Relaxed structures: GeSi5N8

The amount of C in GeSi5N8 was varied, by putting it in place of one N atom (site 5 of 8) in cells of 28 and 14 atoms. In each cell the atoms and the lattice relaxed.

C substituting for N (site 5 of 8) in GeSi5N8 (Pm), 6.25% C, spin-polarized, relaxed in r2SCAN (VASP):
28
Lattice="0 -5.9031 0 7.6955 0 -0.0183 -3.8636 -2.9516 6.693" pbc="T T T"
N 5.258 -5.899 0.212
N 5.258 -2.956 0.212
Si 5.255 -4.427 1.158
Si 5.233 -1.476 1.166
Si 2.233 -4.427 1.576
Si 2.233 -1.476 1.582
N 1.404 -5.902 2.033
N 1.404 -2.953 2.033
N -1.018 -4.427 2.202
N 3.856 -4.427 2.174
N -1.019 -1.476 2.181
N 3.838 -1.476 2.219
Si -0.208 -5.908 2.702
Si -0.208 -2.947 2.702
Si 4.017 -7.379 3.946
Si 4.079 -4.427 3.878
N 0.032 -5.925 4.417
N 4.843 -5.909 4.371
N 0.032 -2.93 4.417
N 4.843 -2.945 4.371
N 2.456 -7.379 4.721
C 2.454 -4.427 4.674
Si 1.597 -5.938 5.164
Si 1.597 -2.916 5.164
Ge -1.422 -5.906 5.524
Ge -1.422 -2.949 5.524
N -1.501 -7.379 6.561
N -1.477 -4.427 6.563

C substituting for N (site 5 of 8) in GeSi5N8 (Pm), 6.25% C, spin-polarized, relaxed in PBEsol (VASP):
28
Lattice="0 -5.914 0 7.7135 0 -0.0151 -3.8699 -2.957 6.7049" pbc="T T T"
N 5.269 -5.91 0.203
N 5.269 -2.961 0.203
Si 5.266 -4.436 1.151
Si 5.24 -1.479 1.159
Si 2.237 -4.436 1.598
Si 2.236 -1.479 1.599
N 1.403 -5.913 2.05
N 1.403 -2.958 2.05
N -1.027 -4.436 2.203
N 3.87 -4.436 2.177
N -1.028 -1.479 2.18
N 3.851 -1.479 2.225
Si -0.221 -5.919 2.712
Si -0.221 -2.952 2.712
Si 4.099 -4.436 3.886
Si 4.039 -7.393 3.955
N 0.028 -5.939 4.43
N 4.87 -5.92 4.382
N 4.87 -2.951 4.382
N 0.028 -2.932 4.43
N 2.47 -7.393 4.722
C 2.464 -4.436 4.664
Si 1.608 -5.946 5.16
Si 1.608 -2.925 5.16
Ge -1.419 -5.918 5.547
Ge -1.419 -2.953 5.547
N -1.508 -7.393 6.585
N -1.476 -4.436 6.585

C substituting for N (site 5 of 8) in GeSi5N8 (Pm), 12.5% C, spin-polarized, relaxed in r2SCAN (VASP):
14
Lattice="0 -2.9713 0 -7.7356 0 0.0395 3.9025 0 -6.715" pbc="T T T"
N 1.439 0 -6.456
Si 1.436 -1.486 -5.518
Si -1.592 -1.486 -5.102
N -2.422 0 -4.638
N -4.852 -1.486 -4.484
N 0.03 -1.486 -4.497
Si -4.046 0 -3.97
Si 0.244 -1.486 -2.785
N -3.827 0 -2.25
N 1.046 0 -2.336
C -1.378 -1.486 -1.967
Si -2.268 0 -1.484
Ge -5.28 0 -1.14
N -5.361 -1.486 -0.102

C substituting for N (site 5 of 8) in GeSi5N8 (Pm), 12.5% C, spin-polarized, relaxed in PBEsol (VASP):
14
Lattice="0 -2.9769 0 -7.7518 0 0.0363 3.9078 0 -6.7254" pbc="T T T"
N 1.437 0 -6.478
Si 1.434 -1.488 -5.539
Si -1.599 -1.488 -5.095
N -2.435 0 -4.635
N -4.87 -1.488 -4.498
N 0.032 -1.488 -4.508
Si -4.069 0 -3.973
Si 0.251 -1.488 -2.79
N -3.842 0 -2.25
N 1.061 0 -2.341
C -1.378 -1.488 -1.988
Si -2.266 0 -1.504
Ge -5.289 0 -1.13
N -5.377 -1.488 -0.094
